Relaxed structures: MgCd6HgTe8

One point defect at a time was put into MgCd6HgTe8: Cd vacancy (site 1 of 6); Te vacancy (site 1 of 8). The perfect cell has 32 atoms. Its lattice was held, and the atoms relaxed.

MgCd6HgTe8 (P1), relaxed in r2SCAN:
32
Lattice="-7.6766 2.3176 0.0029 0 9.2704 0 -4.8791 -2.3176 -15.7786" pbc="T T T"
Te -9.805 0 -15.29
Te -9.805 4.635 -15.29
Cd -9.072 2.317 -13.817
Cd -9.072 6.953 -13.817
Te -6.271 2.317 -13.353
Te -6.271 6.952 -13.353
Cd -5.59 -0.001 -11.855
Cd -5.59 4.635 -11.855
Te -10.471 2.318 -11.347
Te -10.471 6.953 -11.347
Cd -9.767 4.635 -9.869
Cd -9.767 9.271 -9.869
Te -6.973 0.001 -9.377
Te -6.973 4.636 -9.377
Cd -6.282 2.318 -7.89
Cd -6.282 6.953 -7.89
Te -3.486 2.318 -7.402
Te -3.486 6.953 -7.402
Hg -2.782 0 -5.911
Hg -2.782 4.635 -5.911
Te -7.658 2.317 -5.408
Te -7.658 6.952 -5.408
Cd -6.978 4.635 -3.918
Cd -6.978 9.27 -3.918
Te -4.178 4.635 -3.431
Te -4.178 9.27 -3.431
Cd -3.471 2.318 -1.954
Cd -3.471 6.953 -1.954
Te -0.678 2.318 -1.432
Te -0.678 6.953 -1.432
Mg -0.006 0 -0.009
Mg -0.006 4.636 -0.009

MgCd6HgTe8 (P1), relaxed in PBEsol:
32
Lattice="-7.6028 2.2961 0.0038 0 9.1843 0 -4.8302 -2.2961 -15.6242" pbc="T T T"
Te -9.693 0 -15.134
Te -9.693 4.592 -15.134
Cd -8.981 2.296 -13.675
Cd -8.981 6.888 -13.675
Te -6.212 2.295 -13.205
Te -6.212 6.887 -13.205
Cd -5.533 -0.001 -11.731
Cd -5.533 4.591 -11.731
Te -10.369 2.297 -11.232
Te -10.369 6.889 -11.232
Cd -9.672 4.592 -9.771
Cd -9.672 9.185 -9.771
Te -6.906 0.001 -9.281
Te -6.906 4.593 -9.281
Cd -6.22 2.297 -7.814
Cd -6.22 6.889 -7.814
Te -3.453 2.296 -7.331
Te -3.453 6.888 -7.331
Hg -2.756 0 -5.856
Hg -2.756 4.592 -5.856
Te -7.585 2.295 -5.359
Te -7.585 6.888 -5.359
Cd -6.909 4.591 -3.889
Cd -6.909 9.183 -3.889
Te -4.14 4.593 -3.401
Te -4.14 9.185 -3.401
Cd -3.444 2.296 -1.939
Cd -3.444 6.888 -1.939
Te -0.678 2.297 -1.437
Te -0.678 6.889 -1.437
Mg -0.005 0.001 -0.009
Mg -0.005 4.593 -0.009

MgCd6HgTe8 (P1), relaxed in r2SCAN+D3(BJ):
32
Lattice="-7.6294 2.3037 0.0035 0 9.2147 0 -4.8478 -2.3037 -15.6796" pbc="T T T"
Te -9.746 0 -15.194
Te -9.746 4.607 -15.194
Cd -9.016 2.303 -13.731
Cd -9.016 6.911 -13.731
Te -6.232 2.303 -13.272
Te -6.232 6.911 -13.272
Cd -5.555 -0.001 -11.782
Cd -5.555 4.607 -11.782
Te -10.406 2.304 -11.275
Te -10.406 6.911 -11.275
Cd -9.706 4.608 -9.806
Cd -9.706 9.215 -9.806
Te -6.929 0.001 -9.318
Te -6.929 4.608 -9.318
Cd -6.243 2.304 -7.84
Cd -6.243 6.912 -7.84
Te -3.464 2.304 -7.356
Te -3.464 6.911 -7.356
Hg -2.764 0 -5.874
Hg -2.764 4.607 -5.874
Te -7.61 2.303 -5.372
Te -7.61 6.911 -5.372
Cd -6.935 4.607 -3.891
Cd -6.935 9.214 -3.891
Te -4.151 4.608 -3.409
Te -4.151 9.215 -3.409
Cd -3.448 2.304 -1.941
Cd -3.448 6.911 -1.941
Te -0.673 2.304 -1.42
Te -0.673 6.911 -1.42
Mg -0.006 0 -0.01
Mg -0.006 4.608 -0.01

A neutral Cd vacancy (site 1 of 6) in MgCd6HgTe8 (P1), 32-atom cell, relaxed in r2SCAN:
31
Lattice="-7.6766 2.3176 0.0029 0 9.2704 0 -4.8791 -2.3176 -15.7786" pbc="T T T"
Mg -12.472 -0.001 -15.741
Mg -12.5 4.628 -15.686
Te -9.733 0.119 -15.163
Te -9.737 4.471 -15.123
Cd -9.093 6.941 -13.906
Te -6.439 2.301 -13.388
Te -6.276 6.96 -13.339
Cd -5.529 0.073 -11.907
Cd -5.602 4.56 -11.941
Te -10.384 2.339 -11.601
Te -10.48 6.95 -11.364
Cd -9.805 4.549 -9.962
Cd -9.827 9.376 -9.986
Te -7.001 0.005 -9.429
Te -6.994 4.636 -9.413
Cd -6.312 2.314 -7.921
Cd -6.301 6.961 -7.927
Te -3.495 2.3 -7.429
Te -3.484 6.975 -7.438
Hg -2.811 0.002 -5.861
Hg -2.79 4.633 -5.936
Te -7.661 2.32 -5.404
Te -7.653 6.956 -5.415
Cd -6.965 4.638 -3.884
Cd -6.987 9.272 -3.88
Te -4.149 4.647 -3.421
Te -4.174 9.269 -3.368
Cd -3.49 2.337 -1.836
Cd -3.507 6.946 -1.801
Te -0.661 2.321 -1.407
Te -0.666 6.942 -1.394

A neutral Cd vacancy (site 1 of 6) in MgCd6HgTe8 (P1), 32-atom cell, relaxed in PBEsol:
31
Lattice="-7.6028 2.2961 0.0038 0 9.1843 0 -4.8302 -2.2961 -15.6242" pbc="T T T"
Mg -12.316 0.004 -15.575
Mg -12.357 4.584 -15.493
Te -9.587 0.174 -14.962
Te -9.599 4.375 -14.92
Cd -9.014 6.877 -13.787
Te -6.46 2.276 -13.259
Te -6.223 6.896 -13.197
Cd -5.472 0.086 -11.8
Cd -5.561 4.504 -11.832
Te -10.269 2.323 -11.55
Te -10.392 6.884 -11.266
Cd -9.726 4.498 -9.877
Cd -9.743 9.301 -9.911
Te -6.941 0.006 -9.352
Te -6.939 4.591 -9.328
Cd -6.242 6.898 -7.86
Cd -6.257 2.289 -7.848
Te -3.465 2.273 -7.362
Te -3.451 6.913 -7.379
Hg -2.765 4.59 -5.887
Hg -2.783 -0.003 -5.8
Te -7.579 6.893 -5.368
Te -7.584 2.298 -5.348
Cd -6.889 4.599 -3.847
Cd -6.912 9.182 -3.84
Te -4.101 4.606 -3.383
Te -4.128 9.179 -3.318
Cd -3.462 2.317 -1.802
Cd -3.473 6.877 -1.76
Te -0.653 2.306 -1.397
Te -0.652 6.874 -1.377

A neutral Cd vacancy (site 1 of 6) in MgCd6HgTe8 (P1), 32-atom cell, relaxed in r2SCAN+D3(BJ):
31
Lattice="-7.6294 2.3037 0.0035 0 9.2147 0 -4.8478 -2.3037 -15.6796" pbc="T T T"
Mg -12.379 0.004 -15.633
Mg -12.418 4.596 -15.569
Te -9.656 0.156 -15.037
Te -9.67 4.412 -14.997
Cd -9.048 6.901 -13.831
Te -6.453 2.283 -13.318
Te -6.243 6.919 -13.258
Cd -5.581 4.522 -11.876
Cd -5.493 0.081 -11.844
Te -10.308 2.328 -11.575
Te -10.427 6.906 -11.298
Cd -9.752 4.512 -9.909
Cd -9.773 9.329 -9.942
Te -6.961 0.004 -9.381
Te -6.957 4.608 -9.357
Cd -6.276 2.297 -7.874
Cd -6.26 6.921 -7.883
Te -3.473 2.278 -7.386
Te -3.458 6.939 -7.401
Hg -2.77 4.605 -5.912
Hg -2.792 -0.001 -5.811
Te -7.607 2.306 -5.365
Te -7.601 6.916 -5.382
Cd -6.913 4.613 -3.856
Cd -6.939 9.214 -3.848
Te -4.111 4.621 -3.4
Te -4.142 9.211 -3.327
Cd -3.468 2.329 -1.809
Cd -3.48 6.897 -1.768
Te -0.65 2.309 -1.393
Te -0.649 6.9 -1.369

A neutral Te vacancy (site 1 of 8) in MgCd6HgTe8 (P1), 32-atom cell, relaxed in r2SCAN:
31
Lattice="-7.6766 2.3176 0.0029 0 9.2704 0 -4.8791 -2.3176 -15.7786" pbc="T T T"
Mg -12.531 0.064 -15.716
Mg -4.918 2.411 -15.698
Te -9.788 4.788 -15.189
Te -9.777 0.229 -15.121
Cd -8.934 7.157 -13.743
Cd -9.292 2.563 -13.425
Te -6.349 2.388 -13.256
Te -6.101 7.189 -13.215
Cd -4.931 0.271 -11.83
Cd -5.631 4.745 -11.812
Te -10.487 6.805 -11.372
Cd -10.135 3.949 -10.626
Te -6.787 -0.035 -9.471
Te -7.287 4.514 -9.51
Cd -9.504 8.618 -9.519
Cd -6.346 6.789 -8.031
Cd -6.327 2.34 -7.917
Te -3.487 2.232 -7.706
Te -3.532 6.916 -7.405
Hg -2.795 4.479 -6.045
Hg -2.881 0.137 -5.914
Te -7.66 6.93 -5.473
Te -7.721 2.318 -5.43
Cd -6.993 4.629 -3.921
Cd -7.022 9.267 -3.938
Te -4.165 4.637 -3.487
Te -4.211 9.325 -3.378
Cd -3.473 2.406 -1.858
Cd -3.498 6.949 -1.933
Te -0.654 2.389 -1.392
Te -0.686 7.02 -1.406

A neutral Te vacancy (site 1 of 8) in MgCd6HgTe8 (P1), 32-atom cell, relaxed in PBEsol:
31
Lattice="-7.6028 2.2961 0.0038 0 9.1843 0 -4.8302 -2.2961 -15.6242" pbc="T T T"
Mg -12.4 0.05 -15.563
Mg -4.872 2.386 -15.525
Te -9.673 4.741 -15.02
Te -9.662 0.264 -14.948
Cd -8.841 7.105 -13.619
Cd -9.301 2.564 -13.176
Te -6.334 2.36 -13.106
Te -6.036 7.138 -13.067
Cd -4.826 0.296 -11.755
Cd -5.578 4.697 -11.716
Te -10.387 6.739 -11.268
Cd -10.005 3.964 -10.462
Te -6.693 -0.032 -9.413
Te -7.212 4.468 -9.42
Cd -9.393 8.545 -9.438
Cd -6.299 6.741 -7.967
Cd -6.262 2.3 -7.852
Te -3.445 2.197 -7.638
Te -3.504 6.84 -7.344
Hg -2.763 4.44 -5.986
Hg -2.85 0.086 -5.87
Te -7.644 2.285 -5.392
Te -7.582 6.861 -5.429
Cd -6.93 4.575 -3.894
Cd -6.947 9.174 -3.906
Te -4.129 4.586 -3.462
Te -4.168 9.237 -3.347
Cd -3.48 6.878 -1.91
Cd -3.447 2.384 -1.829
Te -0.651 2.362 -1.396
Te -0.691 6.943 -1.416

A neutral Te vacancy (site 1 of 8) in MgCd6HgTe8 (P1), 32-atom cell, relaxed in r2SCAN+D3(BJ):
31
Lattice="-7.6294 2.3037 0.0035 0 9.2147 0 -4.8478 -2.3037 -15.6796" pbc="T T T"
Mg -12.443 0.057 -15.623
Mg -4.887 2.394 -15.581
Te -9.722 4.729 -15.07
Te -9.712 0.25 -15.006
Cd -8.876 7.108 -13.677
Te -6.347 2.345 -13.171
Cd -9.333 2.54 -13.208
Te -6.055 7.147 -13.134
Cd -4.828 0.273 -11.799
Cd -5.6 4.696 -11.773
Te -10.424 6.761 -11.308
Cd -10.03 3.955 -10.496
Te -6.73 -0.023 -9.46
Te -7.233 4.488 -9.456
Cd -9.442 8.603 -9.496
Cd -6.317 6.773 -8.001
Cd -6.293 2.312 -7.876
Te -3.463 2.213 -7.666
Te -3.513 6.89 -7.381
Hg -2.773 4.468 -6.022
Hg -2.871 0.124 -5.867
Te -7.607 6.892 -5.45
Te -7.673 2.298 -5.402
Cd -6.952 4.599 -3.902
Cd -6.979 9.207 -3.907
Te -4.136 4.606 -3.48
Te -4.184 9.268 -3.342
Cd -3.485 6.893 -1.904
Cd -3.451 2.4 -1.83
Te -0.643 2.376 -1.386
Te -0.684 6.971 -1.394
